VCuSe2 (P63mc)

VCuSe2 was built from NbCuSe2 (P63mc) by replacing Nb by V.

Our DFT code relaxed the cell in r2SCAN, with our DFT code's soft PAW datasets, plane waves to 500 eV, Gaussian smearing of 0.1 eV. A copy was also relaxed with the hybrid HSE06 (our DFT code), PBEsol (our DFT code) and the machine-learned potential PET-OMat-S.

Computing times, on virtual CPUs of a shared AMD EPYC server
Method | k-points | One run
r2SCAN (our DFT code) | 12×12×3 | 86 s on 1 CPU
r2SCAN (GPAW) | 12×12×3 | not given
PBEsol (our DFT code) | 12×12×3 | 51 s on 1 CPU
v2-sregTM (VASP) | 12×12×3 | not given
HSE06 (our DFT code) | 11×11×3 | 56 s on 8 CPUs
HISS (our DFT code) | 11×11×3 | 73 s on 8 CPUs
PET-OMat-S | n/a | under 1 s on 1 CPU
PBEsol+DMFT (w2dynamics) | 14×14×4 | not given
One run is the wall time to compute the 8-atom cell from scratch, at fixed geometry with those k-points, plus any analysis of its bands, orbitals and charges, which differs between methods. DMFT's k-points and times are for primitive cells, which can have fewer atoms, and one run covers its bands and all the iterations of its loop.

A review of the runs doubts the band gap, harmonic-mean hole mass and volume per atom from HISS (our DFT code), as the run may have ended in a false, metastable or unconverged electronic or spin state.

The crystal is hexagonal (P63mc). Its primitive cell in extended XYZ format, in Å:
8
Lattice="3.4446 0 0 -1.7223 2.9831 0 0 0 13.5797" pbc="T T T"
Cu 0 1.989 13.545
Cu 1.722 0.994 6.756
Se 0 1.989 8.155
Se 1.722 0.994 1.365
Se 0 1.989 11.237
Se 1.722 0.994 4.447
V 0 1.989 2.935
V 1.722 0.994 9.725

V has 6 Se at 2.50 to 2.53 Å; Cu has 4 Se at 2.31 to 2.43 Å.

Band gap (eV): r2SCAN gives 0.06, HSE06 gives 0.57, PBEsol gives 0.00
Formation energy (eV/atom): r2SCAN gives −0.534, HSE06 gives −0.580, PBEsol gives −0.485, PET-OMat-S gives −0.435
Volume per atom (Å³): r2SCAN gives 17.44, HSE06 gives 17.20, PBEsol gives 16.83, PET-OMat-S gives 17.68
Bulk modulus (GPa): PBEsol gives 106, PET-OMat-S gives 98
Harmonic-mean hole mass (m_e): HSE06 gives 1.17
Shear modulus (GPa): PBEsol gives 50, PET-OMat-S gives 44
Debye temperature from elasticity (K): PBEsol gives 354, PET-OMat-S gives 333
Highest TO phonon at Γ (cm⁻¹): PBEsol gives 354, PET-OMat-S gives 340

Dynamical mean-field theory (PBEsol+DMFT in w2dynamics; U = 4.9 eV and J = 0.64 eV on V d; a static U of 3 eV on Se p) describes the paramagnet at 600 K. Such results depend on U and J, and some true Mott insulators stay metals. The paramagnet is a semimetal, or has a gap too narrow to survive at this temperature. It has no large unscreened d moment.

At 0 K, PBEsol finds no imaginary vibration at the zone centre.